Relaxed structures: CdZn4S3Se2

Films of CdZn4S3Se2 with (100) faces were cut to different thicknesses. Each has the bulk's composition, and bare surfaces. Indices refer to the conventional cell of the ordered crystal (I-4m2). The in-plane lattice was held at the bulk's, and all atoms relaxed.

CdZn4S3Se2 (I-4m2), relaxed in r2SCAN (VASP):
{"group": "I-4m2", "cell": {"a": 3.939, "c": 28.148}, "sites": [["Cd", "2a", 0, 0, 0], ["S", "2d", 0, 0.5, 0.75], ["S", "4f", 0, 0.5, 0.1583], ["Se", "4f", 0, 0.5, 0.5614], ["Zn", "4e", 0, 0, 0.2042], ["Zn", "4e", 0, 0, 0.3876]]}

The (100) surface of CdZn4S3Se2 (I-4m2), 3.9 Å film, relaxed in r2SCAN (VASP):
20
Lattice="3.9386 0 0 0 28.1479 0 0 0 14.9578" pbc="T T F"
Se 0 15.257 5.916
Se 0 26.453 5.952
S 0 9.827 6.476
S 0 3.852 6.717
S 0 20.967 6.759
Zn 1.969 25.482 6.892
Zn 1.969 8.829 7.072
Cd 1.969 14.139 7.128
Zn 1.969 19.971 7.324
Zn 0 17.074 7.437
Zn 1.969 3 7.521
Zn 0 5.897 7.633
Cd 0 0.065 7.83
Zn 0 22.903 7.886
Zn 0 11.408 8.066
S 1.969 6.893 8.198
S 1.969 17.925 8.241
S 1.969 23.901 8.482
Se 1.969 1.183 9.042
Se 1.969 12.379 9.006

The (100) surface of CdZn4S3Se2 (I-4m2), 3.9 Å film, relaxed in PBEsol (VASP):
20
Lattice="3.9153 0 0 0 28.0018 0 0 0 14.9578" pbc="T T F"
Se 0 26.303 5.927
Se 0 15.176 5.966
S 0 9.761 6.481
S 0 3.863 6.684
S 0 20.861 6.692
Zn 1.958 25.339 6.892
Zn 1.958 8.771 7.106
Cd 1.958 14.065 7.18
Zn 1.958 19.874 7.294
Zn 1.958 2.998 7.485
Zn 0 16.998 7.472
Zn 0 5.873 7.664
Cd 0 0.064 7.778
Zn 0 22.772 7.851
Zn 0 11.338 8.066
S 1.958 6.86 8.266
S 1.958 17.864 8.274
S 1.958 23.762 8.477
Se 1.958 1.175 8.991
Se 1.958 12.302 9.031

The (100) surface of CdZn4S3Se2 (I-4m2), 5.9 Å film, relaxed in r2SCAN (VASP):
30
Lattice="3.9386 0 0 0 28.1479 0 0 0 16.9155" pbc="T T F"
Se 0 26.411 6.19
Se 0 15.843 6.267
S 0 4.332 6.433
S 0 9.597 6.446
S 0 21.079 6.443
Cd 1.969 14.309 6.793
Zn 1.969 3.276 6.871
Zn 1.969 8.556 6.914
Zn 1.969 20.034 6.913
Zn 1.969 25.273 6.864
Se 1.969 1.452 8.458
Zn 0 5.509 8.458
S 1.969 6.846 8.458
Zn 0 10.799 8.458
Se 1.969 12.291 8.458
Zn 0 16.977 8.458
S 1.969 18.328 8.458
Zn 0 22.275 8.458
S 1.969 23.62 8.458
Cd 0 27.813 8.458
Zn 1.969 3.276 10.044
Zn 1.969 8.556 10.002
Zn 1.969 20.034 10.003
Cd 1.969 14.309 10.123
Zn 1.969 25.273 10.051
S 0 4.332 10.483
S 0 9.597 10.469
S 0 21.079 10.472
Se 0 15.843 10.649
Se 0 26.411 10.725

The (100) surface of CdZn4S3Se2 (I-4m2), 5.9 Å film, relaxed in PBEsol (VASP):
30
Lattice="3.9153 0 0 0 28.0018 0 0 0 16.9155" pbc="T T F"
Se 0 26.278 6.192
Se 0 15.767 6.268
S 0 4.316 6.437
S 0 9.563 6.444
S 0 20.975 6.438
Cd 1.958 14.25 6.828
Zn 1.958 3.259 6.898
Zn 1.958 8.519 6.93
Zn 1.958 19.933 6.931
Zn 1.958 25.137 6.886
Se 1.958 1.421 8.458
Zn 0 5.48 8.458
S 1.958 6.808 8.458
Zn 0 10.737 8.458
Se 1.958 12.228 8.458
Zn 0 16.877 8.458
S 1.958 18.222 8.458
Zn 0 22.14 8.458
S 1.958 23.478 8.458
Cd 0 27.645 8.458
Zn 1.958 3.259 10.017
Zn 1.958 8.519 9.986
Zn 1.958 19.933 9.985
Zn 1.958 25.137 10.03
Cd 1.958 14.25 10.087
S 0 4.316 10.478
S 0 9.563 10.472
S 0 20.975 10.477
Se 0 15.767 10.648
Se 0 26.278 10.723

The (100) surface of CdZn4S3Se2 (I-4m2), 7.8 Å film, relaxed in r2SCAN (VASP):
40
Lattice="3.9386 0 0 0 28.1479 0 0 0 18.8733" pbc="T T F"
Se 0 26.306 6.125
Se 0 15.888 6.166
S 0 4.357 6.408
S 0 9.582 6.386
S 0 21.081 6.476
Cd 1.969 14.421 6.895
Zn 1.969 3.348 6.954
Zn 1.969 8.596 6.965
Zn 1.969 20.073 7.035
Zn 1.969 25.268 6.973
Cd 0 27.945 8.164
Zn 0 5.607 8.348
Zn 0 10.896 8.278
Zn 0 17.05 8.28
Se 1.969 12.351 8.442
Zn 0 22.341 8.408
Se 1.969 1.524 8.515
S 1.969 6.91 8.501
S 1.969 18.353 8.54
S 1.969 23.657 8.584
S 0 4.279 10.334
S 0 9.583 10.289
Se 0 15.598 10.358
S 0 20.984 10.372
Se 0 26.425 10.431
Zn 1.969 8.267 10.466
Zn 1.969 19.681 10.525
Zn 1.969 2.976 10.593
Zn 1.969 24.97 10.595
Cd 1.969 13.871 10.709
Zn 0 5.999 11.838
Zn 0 11.194 11.9
Zn 0 17.422 11.919
Zn 0 22.67 11.908
Cd 0 0.347 11.978
S 1.969 7.007 12.397
S 1.969 18.431 12.466
S 1.969 23.656 12.488
Se 1.969 1.814 12.707
Se 1.969 12.232 12.748

The (100) surface of CdZn4S3Se2 (I-4m2), 7.8 Å film, relaxed in PBEsol (VASP):
40
Lattice="3.9153 0 0 0 28.0018 0 0 0 18.8733" pbc="T T F"
Se 0 26.19 6.138
Se 0 15.798 6.163
S 0 4.329 6.423
S 0 9.533 6.379
S 0 20.99 6.492
Cd 1.958 14.353 6.926
Zn 1.958 3.323 6.992
Zn 1.958 8.551 6.983
Zn 1.958 25.152 7.003
Zn 1.958 19.986 7.075
Cd 0 27.79 8.187
Zn 0 10.836 8.267
Zn 0 16.953 8.273
Zn 0 5.564 8.362
Se 1.958 12.285 8.443
Zn 0 22.233 8.424
Se 1.958 1.502 8.543
S 1.958 6.866 8.509
S 1.958 18.246 8.541
S 1.958 23.542 8.604
S 0 4.245 10.333
S 0 9.541 10.269
Se 0 15.503 10.331
Zn 1.958 8.232 10.45
S 0 20.867 10.365
Se 0 26.286 10.43
Zn 1.958 19.565 10.512
Zn 1.958 2.952 10.6
Zn 1.958 24.837 10.607
Cd 1.958 13.789 10.686
Zn 0 5.985 11.799
Cd 0 0.352 11.947
Zn 0 11.151 11.87
Zn 0 17.324 11.881
Zn 0 22.552 11.891
S 1.958 6.989 12.381
S 1.958 18.33 12.45
S 1.958 23.534 12.494
Se 1.958 1.797 12.71
Se 1.958 12.189 12.736
